Relaxed structures: NiAuSnSb

Films of NiAuSnSb with (11-20) faces were cut to different thicknesses. Each has the bulk's composition, and bare surfaces. Indices refer to the conventional cell of the ordered crystal (P3m1). The in-plane lattice was held at the bulk's, and all atoms relaxed.

The (11-20) surface of NiAuSnSb (P3m1), 4.1 Å film, relaxed in r2SCAN:
8
Lattice="5.3629 0 0 0 7.1702 0 0 0 15.0593" pbc="T T F"
Sn 1.105 5.385 6.15
Sb 4.265 1.785 6.24
Ni 0.004 0 7.54
Au 2.669 0 7.541
Ni 0.004 3.585 7.519
Au 2.669 3.585 7.518
Sb 4.265 5.37 8.819
Sn 1.105 1.8 8.91

The (11-20) surface of NiAuSnSb (P3m1), 4.1 Å film, relaxed in PBEsol:
8
Lattice="5.3176 0 0 0 7.1342 0 0 0 15.0593" pbc="T T F"
Sn 1.096 5.363 6.146
Sb 4.226 1.771 6.238
Ni 0.006 0 7.547
Au 2.648 0 7.548
Ni 0.006 3.567 7.513
Au 2.648 3.567 7.511
Sb 4.226 5.338 8.821
Sn 1.096 1.796 8.914

The (11-20) surface of NiAuSnSb (P3m1), 6.2 Å film, relaxed in r2SCAN:
12
Lattice="5.3629 0 0 0 7.1702 0 0 0 17.1185" pbc="T T F"
Sb 4.369 1.254 6.362
Sn 1.089 5.953 6.56
Au 2.647 3.503 6.658
Ni 5.352 3.579 6.745
Au 2.683 0.053 8.559
Ni 5.296 0.056 8.559
Sn 1.096 2.265 8.559
Sb 4.23 4.899 8.559
Ni 5.352 3.579 10.374
Au 2.647 3.503 10.461
Sn 1.089 5.953 10.558
Sb 4.369 1.254 10.757

The (11-20) surface of NiAuSnSb (P3m1), 6.2 Å film, relaxed in PBEsol:
12
Lattice="5.3176 0 0 0 7.1342 0 0 0 17.1185" pbc="T T F"
Sb 4.304 1.238 6.387
Sn 1.109 5.915 6.572
Au 2.628 3.489 6.653
Ni 5.3 3.564 6.738
Ni 5.265 0.05 8.559
Au 2.671 0.072 8.559
Sn 1.089 2.271 8.559
Sb 4.175 4.868 8.559
Ni 5.3 3.564 10.38
Au 2.628 3.489 10.466
Sn 1.109 5.915 10.546
Sb 4.304 1.238 10.732

The (11-20) surface of NiAuSnSb (P3m1), 8.2 Å film, relaxed in r2SCAN:
16
Lattice="5.3629 0 0 0 7.1702 0 0 0 19.1778" pbc="T T F"
Sb 4.351 1.234 6.427
Sn 1.038 5.917 6.441
Ni 0 3.539 6.71
Au 2.656 3.527 6.668
Au 2.66 0.023 8.392
Sb 4.269 4.857 8.521
Ni 5.33 0.056 8.606
Sn 1.147 2.357 8.625
Ni 5.33 3.642 10.571
Sn 1.147 5.942 10.553
Sb 4.269 1.271 10.656
Au 2.66 3.608 10.786
Ni 0 7.124 12.468
Au 2.656 7.112 12.509
Sn 1.038 2.332 12.737
Sb 4.351 4.819 12.751

The (11-20) surface of NiAuSnSb (P3m1), 8.2 Å film, relaxed in PBEsol:
16
Lattice="5.3176 0 0 0 7.1342 0 0 0 19.1778" pbc="T T F"
Sb 4.286 1.229 6.45
Sn 1.061 5.882 6.462
Au 2.635 3.51 6.659
Ni 5.316 3.525 6.718
Au 2.643 0.027 8.415
Sb 4.211 4.821 8.539
Ni 5.286 0.053 8.594
Sn 1.15 2.356 8.636
Sn 1.15 5.924 10.542
Sb 4.211 1.254 10.638
Ni 5.286 3.621 10.584
Au 2.643 3.594 10.762
Au 2.635 7.077 12.519
Ni 5.316 7.092 12.459
Sn 1.061 2.315 12.716
Sb 4.286 4.796 12.728

The (11-20) surface of NiAuSnSb (P3m1), 10.3 Å film, relaxed in r2SCAN:
20
Lattice="5.3629 0 0 0 7.1702 0 0 0 21.237" pbc="T T F"
Sb 4.352 1.242 6.445
Sn 1.061 5.891 6.461
Au 2.66 3.533 6.717
Ni 5.351 3.545 6.742
Au 2.661 0.016 8.406
Ni 5.343 0.035 8.605
Sn 1.105 2.326 8.61
Sb 4.299 4.869 8.559
Sb 4.219 1.206 10.619
Au 2.655 3.618 10.619
Ni 5.323 3.607 10.619
Sn 1.174 6.017 10.619
Ni 5.343 0.035 12.632
Sn 1.105 2.326 12.627
Sb 4.299 4.869 12.678
Au 2.661 0.016 12.831
Au 2.66 3.533 14.52
Ni 5.351 3.545 14.495
Sb 4.352 1.242 14.792
Sn 1.061 5.891 14.776

The (11-20) surface of NiAuSnSb (P3m1), 10.3 Å film, relaxed in PBEsol:
20
Lattice="5.3176 0 0 0 7.1342 0 0 0 21.237" pbc="T T F"
Sb 4.302 1.235 6.477
Sn 1.067 5.858 6.492
Au 2.64 3.511 6.716
Ni 5.306 3.529 6.754
Au 2.643 0.021 8.424
Ni 5.298 0.032 8.616
Sn 1.108 2.322 8.627
Sb 4.241 4.839 8.574
Sb 4.163 1.194 10.619
Au 2.639 3.604 10.619
Ni 5.279 3.591 10.619
Sn 1.179 5.991 10.619
Ni 5.298 0.032 12.621
Sn 1.108 2.322 12.61
Sb 4.241 4.839 12.663
Au 2.643 0.021 12.813
Au 2.64 3.511 14.521
Ni 5.306 3.529 14.483
Sn 1.067 5.858 14.745
Sb 4.302 1.235 14.76
